Relaxed structures: TiAuAl

The outermost plane of Al on both faces of a (11-20) film of TiAuAl was replaced by Ga, In or Sn. The film has 15 atoms in its cell. They relaxed, at the in-plane lattice that an earlier step gave it.

A (11-20) film of TiAuAl, about 11 Å thick, relaxed in PBEsol:
15
Lattice="2.965 0 0 0 7.5402 0 0 0 21.6867" pbc="T T F"
Al 1.482 6.178 6.321
Au 1.482 1.279 6.498
Ti 0 3.723 6.659
Ti 0 0.017 8.557
Al 1.482 2.539 8.711
Au 1.482 5.086 8.683
Au 1.482 1.254 10.843
Ti 0 3.787 10.843
Al 1.482 6.328 10.843
Al 1.482 2.539 12.976
Au 1.482 5.086 13.004
Ti 0 0.017 13.13
Ti 0 3.723 15.027
Au 1.482 1.279 15.189
Al 1.482 6.178 15.366

A (11-20) film of TiAuAl, about 11 Å thick, with Ga for the outermost Al, spin-polarized, relaxed in PBEsol:
15
Lattice="2.965 0 0 0 7.5402 0 0 0 22.0449" pbc="T T F"
Ga 1.482 6.163 6.501
Au 1.482 1.311 6.656
Ti 0 3.779 6.849
Ti 0 7.537 8.694
Al 1.482 2.518 8.88
Au 1.482 5.066 8.896
Au 1.482 1.247 11.022
Ti 0 3.759 11.022
Al 1.482 6.336 11.022
Au 1.482 5.066 13.148
Al 1.482 2.518 13.165
Ti 0 7.537 13.351
Ti 0 3.779 15.196
Au 1.482 1.311 15.389
Ga 1.482 6.163 15.544

A (11-20) film of TiAuAl, about 11 Å thick, with In for the outermost Al, relaxed in PBEsol:
15
Lattice="2.965 0 0 0 7.5402 0 0 0 22.0449" pbc="T T F"
In 1.482 6.15 6.199
Au 1.482 1.334 6.662
Ti 0 3.676 6.87
Ti 0 0.023 8.757
Au 1.482 5.099 8.84
Al 1.482 2.538 8.909
Au 1.482 1.249 11.022
Ti 0 3.804 11.022
Al 1.482 6.322 11.022
Al 1.482 2.538 13.136
Au 1.482 5.099 13.205
Ti 0 0.023 13.288
Ti 0 3.676 15.175
Au 1.482 1.334 15.383
In 1.482 6.15 15.846

A (11-20) film of TiAuAl, about 11 Å thick, with Sn for the outermost Al, spin-polarized, relaxed in PBEsol:
15
Lattice="2.965 0 0 0 7.5402 0 0 0 22.0449" pbc="T T F"
Sn 1.482 6.157 6.328
Au 1.482 1.366 6.627
Ti 0 3.692 6.855
Ti 0 0.009 8.753
Al 1.482 2.514 8.887
Au 1.482 5.065 8.883
Au 1.482 1.266 11.022
Ti 0 3.798 11.022
Al 1.482 6.342 11.022
Al 1.482 2.514 13.157
Au 1.482 5.065 13.162
Ti 0 0.009 13.292
Ti 0 3.692 15.19
Au 1.482 1.366 15.418
Sn 1.482 6.157 15.717
